Crystal record: Si5C3Ge2 (R3m)

The starting structure is that of SiC (F-43m), with 2/5 of the C replaced by Ge in one ordered arrangement.

PBEsol: plane-wave DFT (VASP), gave the structure
PET-OMAD-S: machine-learned potential, relaxed for itself

Computing times, on virtual CPUs of a shared server
Method | k-points | One run
PBEsol (VASP) | 11×11×11 | 2.9 min on 4 CPUs
TPSS (VASP) | 11×11×11 | 9.2 min on 6 CPUs
PET-OMAD-S | n/a | under 1 s on 1 CPU
One run is the wall time to compute the 10-atom cell from scratch, at fixed geometry with those k-points, plus any analysis of its bands, orbitals and charges, which differs between methods.

A machine-learned potential finds that this structure, once disturbed, distorts and gains at least 129 meV per atom. The density of states is a broadened average over interpolated bands, and can be 20% or more from the value at the Fermi level itself. The formation energy's elemental references include diamond-cubic C.

The crystal is trigonal (R3m). Its primitive cell in JSON:
{"lattice_angstrom": [[1.5222, 2.6365, 0.0], [-1.5222, 2.6365, 0.0], [0.0, -1.7577, 16.8276]], "species": ["C", "C", "C", "Si", "Si", "Si", "Si", "Si", "Ge", "Ge"], "fractional": [[0.1837, 0.1837, 0.5512], [0.8003, 0.8003, 0.4008], [0.4171, 0.4171, 0.2512], [0.9503, 0.9503, 0.8508], [0.5293, 0.5293, 0.5878], [0.146, 0.146, 0.4381], [0.7628, 0.7628, 0.2883], [0.3794, 0.3794, 0.1383], [0.0032, 0.0032, 0.0096], [0.578, 0.578, 0.7339]]}

At 0 K, PET-OMAD-S finds it unstable, with imaginary vibration at the zone centre (down to 37i cm⁻¹). In PBEsol it is unstable against its elements.

Formation energy (eV/atom): PBEsol gives 0.103, PET-OMAD-S gives 0.112
Volume per atom (Å³): PBEsol gives 13.51, PET-OMAD-S gives 13.50
Density of states at E_F (states/eV per atom): PBEsol gives 0.21

It has no band gap in PBEsol, and the states at the Fermi level are mainly Ge p and Si p.